Relaxed structures: YNi4Ga2Al

Films of YNi4Ga2Al with (11-20) faces were cut to different thicknesses. Each has the bulk's composition, and bare surfaces. Indices refer to the conventional cell of the ordered crystal (R-3m). The in-plane lattice was held at the bulk's, and all atoms relaxed.

YNi4Ga2Al (R-3m), relaxed in r2SCAN:
{"group": "R-3m", "cell": {"a": 4.021, "c": 24.348}, "sites": [["Al", "3b", 0, 0, 0.5], ["Ga", "6c", 0, 0, 0.2416], ["Ni", "6c", 0, 0, 0.1339], ["Ni", "6c", 0, 0, 0.4057], ["Y", "3a", 0, 0, 0]]}

The (11-20) surface of YNi4Ga2Al (R-3m), 4.0 Å film, relaxed in r2SCAN:
16
Lattice="8.4413 0.0298 0 -1.9386 6.6886 0 0 0 15.0086" pbc="T T F"
Al 4.221 0.015 6.349
Ga 2.021 1.73 6.391
Ga 4.481 4.988 6.391
Ni 4.382 2.522 6.591
Y -0.969 3.344 6.614
Ni 2.121 4.196 6.591
Ni 6.401 0.744 6.664
Ni 0.101 5.975 6.664
Ni 1.071 2.63 8.344
Ni 5.432 4.088 8.344
Y 0 0 8.395
Ni 3.09 0.852 8.417
Ni 3.412 5.867 8.417
Ga 5.451 1.644 8.618
Ga 1.052 5.075 8.618
Al 3.251 3.359 8.66

The (11-20) surface of YNi4Ga2Al (R-3m), 4.0 Å film, relaxed in PBEsol:
16
Lattice="8.331 -0.0001 0 -1.937 6.6829 0 0 0 15.0086" pbc="T T F"
Al 4.165 0 6.333
Ga 1.959 1.728 6.391
Ga 4.435 4.955 6.391
Ni 4.329 2.501 6.603
Y -0.969 3.341 6.609
Ni 2.065 4.181 6.603
Ni 6.356 0.715 6.652
Ni 0.038 5.968 6.652
Y 0 0 8.4
Ni 3.034 0.84 8.406
Ni 1.006 2.626 8.357
Ni 5.388 4.057 8.357
Ni 3.36 5.843 8.406
Ga 5.404 1.614 8.618
Ga 0.99 5.069 8.618
Al 3.197 3.341 8.675

The (11-20) surface of YNi4Ga2Al (R-3m), 6.0 Å film, relaxed in r2SCAN:
24
Lattice="8.4413 0.0298 0 -1.9386 6.6886 0 0 0 17.0172" pbc="T T F"
Al 4.221 0.015 6.372
Ga 1.988 1.794 6.448
Ga 4.514 4.924 6.448
Ni 6.429 0.633 6.541
Ni 0.074 6.085 6.541
Ni 4.428 2.497 6.621
Y -0.969 3.344 6.611
Ni 2.074 4.221 6.621
Y 0 0 8.509
Ni 3.155 0.877 8.509
Ga 5.657 1.638 8.509
Ni 1.006 2.648 8.509
Al 3.251 3.359 8.509
Ni 5.496 4.071 8.509
Ga 0.846 5.08 8.509
Ni 3.348 5.841 8.509
Ni 4.428 2.497 10.396
Y -0.969 3.344 10.406
Ni 2.074 4.221 10.396
Ni 6.429 0.633 10.476
Ni 0.074 6.085 10.476
Al 4.221 0.015 10.645
Ga 1.988 1.794 10.569
Ga 4.514 4.924 10.569

The (11-20) surface of YNi4Ga2Al (R-3m), 6.0 Å film, relaxed in PBEsol:
24
Lattice="8.331 -0.0001 0 -1.937 6.6829 0 0 0 17.0172" pbc="T T F"
Al 4.165 0 6.365
Ga 1.938 1.781 6.444
Ga 4.456 4.902 6.444
Ni 6.387 0.615 6.543
Ni 0.007 6.067 6.543
Ni 4.381 2.477 6.625
Y -0.969 3.341 6.603
Ni 2.013 4.206 6.625
Y 0 0 8.509
Ni 3.093 0.86 8.509
Ga 5.596 1.612 8.509
Ni 0.955 2.639 8.509
Al 3.197 3.341 8.509
Ni 5.439 4.043 8.509
Ga 0.798 5.07 8.509
Ni 3.301 5.823 8.509
Ni 4.381 2.477 10.392
Y -0.969 3.341 10.414
Ni 2.013 4.206 10.392
Ni 6.387 0.615 10.474
Ni 0.007 6.067 10.474
Ga 1.938 1.781 10.573
Ga 4.456 4.902 10.573
Al 4.165 0 10.652

The (11-20) surface of YNi4Ga2Al (R-3m), 8.0 Å film, relaxed in r2SCAN:
32
Lattice="8.4413 0.0298 0 -1.9386 6.6886 0 0 0 19.0257" pbc="T T F"
Al 4.221 0.015 6.407
Ga 2.016 1.782 6.432
Ga 4.487 4.936 6.432
Ni 6.432 0.646 6.537
Ni 0.071 6.073 6.537
Ni 4.43 2.499 6.628
Y -0.969 3.344 6.584
Ni 2.072 4.22 6.628
Y 0 0 8.511
Ni 3.137 0.89 8.534
Ga 5.662 1.64 8.532
Ni 1.031 2.673 8.454
Al 3.251 3.359 8.528
Ni 5.472 4.045 8.454
Ga 0.841 5.079 8.532
Ni 3.366 5.829 8.534
Al 4.221 0.015 10.498
Ga 1.81 1.734 10.494
Ni 4.335 2.484 10.492
Y -0.969 3.344 10.515
Ni 2.167 4.234 10.492
Ga 4.692 4.984 10.494
Ni 6.441 0.701 10.572
Ni 0.062 6.017 10.572
Y 0 0 12.442
Ni 3.042 0.875 12.398
Ni 3.461 5.843 12.398
Ni 1.04 2.728 12.489
Ni 5.463 3.99 12.489
Ga 5.456 1.592 12.593
Al 3.251 3.359 12.619
Ga 1.046 5.126 12.593

The (11-20) surface of YNi4Ga2Al (R-3m), 8.0 Å film, relaxed in PBEsol:
32
Lattice="8.331 -0.0001 0 -1.937 6.6829 0 0 0 19.0257" pbc="T T F"
Al 4.165 0 6.396
Ga 1.966 1.772 6.428
Ga 4.428 4.911 6.428
Ni 6.387 0.626 6.546
Ni 0.007 6.057 6.546
Ni 4.386 2.477 6.634
Y -0.969 3.341 6.57
Ni 2.008 4.206 6.634
Y 0 0 8.508
Ni 3.068 0.872 8.533
Ga 5.602 1.619 8.536
Ni 0.975 2.66 8.451
Al 3.197 3.341 8.531
Ni 5.419 4.023 8.451
Ga 0.792 5.064 8.536
Ni 3.326 5.811 8.533
Al 4.165 0 10.495
Ga 1.761 1.723 10.49
Ni 4.294 2.47 10.493
Y -0.969 3.341 10.518
Ni 2.1 4.213 10.493
Ga 4.633 4.96 10.49
Ni 6.388 0.681 10.574
Ni 0.006 6.002 10.574
Ni 2.977 0.864 12.391
Ni 3.417 5.818 12.391
Y 0 0 12.456
Ni 0.975 2.716 12.48
Ni 5.419 3.967 12.48
Ga 5.397 1.569 12.598
Al 3.197 3.341 12.63
Ga 0.997 5.114 12.598

The (11-20) surface of YNi4Ga2Al (R-3m), 10.0 Å film, relaxed in r2SCAN:
40
Lattice="8.4413 0.0298 0 -1.9386 6.6886 0 0 0 21.0343" pbc="T T F"
Al 4.221 0.015 6.44
Ni 6.432 0.657 6.506
Ga 2.017 1.78 6.453
Ga 4.486 4.938 6.453
Ni 0.071 6.062 6.506
Ni 4.405 2.492 6.635
Y -0.969 3.344 6.578
Ni 2.098 4.226 6.635
Y 0 0 8.464
Ga 5.663 1.642 8.502
Ni 1.029 2.677 8.459
Ni 5.474 4.042 8.459
Ga 0.84 5.076 8.502
Ni 3.131 0.896 8.561
Al 3.251 3.359 8.56
Ni 3.371 5.822 8.561
Al 4.221 0.015 10.517
Ni 6.424 0.669 10.517
Ga 1.784 1.732 10.517
Ni 4.372 2.472 10.517
Y -0.969 3.344 10.517
Ni 2.131 4.247 10.517
Ga 4.719 4.986 10.517
Ni 0.079 6.049 10.517
Ni 3.131 0.896 12.473
Ga 5.663 1.642 12.532
Al 3.251 3.359 12.475
Ga 0.84 5.076 12.532
Ni 3.371 5.822 12.473
Y 0 0 12.57
Ni 1.029 2.677 12.575
Ni 5.474 4.042 12.575
Ni 4.405 2.492 14.4
Ni 2.098 4.226 14.4
Ni 6.432 0.657 14.529
Y -0.969 3.344 14.456
Ni 0.071 6.062 14.529
Al 4.221 0.015 14.594
Ga 2.017 1.78 14.581
Ga 4.486 4.938 14.581

The (11-20) surface of YNi4Ga2Al (R-3m), 10.0 Å film, relaxed in PBEsol:
40
Lattice="8.331 -0.0001 0 -1.937 6.6829 0 0 0 21.0343" pbc="T T F"
Al 4.165 0 6.433
Ni 6.385 0.639 6.513
Ga 1.966 1.769 6.451
Ga 4.428 4.914 6.451
Ni 0.009 6.044 6.513
Ni 4.358 2.473 6.642
Y -0.969 3.341 6.571
Ni 2.036 4.21 6.642
Y 0 0 8.457
Ga 5.601 1.62 8.507
Ni 0.973 2.664 8.463
Ni 5.421 4.019 8.463
Ga 0.793 5.063 8.507
Ni 3.064 0.878 8.563
Al 3.197 3.341 8.565
Ni 3.33 5.805 8.563
Al 4.165 0 10.517
Ni 6.377 0.65 10.517
Ga 1.735 1.719 10.517
Ni 4.334 2.457 10.517
Y -0.969 3.341 10.517
Ni 2.06 4.226 10.517
Ga 4.659 4.964 10.517
Ni 0.017 6.033 10.517
Ni 3.064 0.878 12.471
Ga 5.601 1.62 12.527
Al 3.197 3.341 12.469
Ga 0.793 5.063 12.527
Ni 3.33 5.805 12.471
Y 0 0 12.578
Ni 0.973 2.664 12.572
Ni 5.421 4.019 12.572
Ni 4.358 2.473 14.392
Ni 2.036 4.21 14.392
Ni 6.385 0.639 14.522
Y -0.969 3.341 14.463
Ni 0.009 6.044 14.522
Al 4.165 0 14.602
Ga 1.966 1.769 14.583
Ga 4.428 4.914 14.583
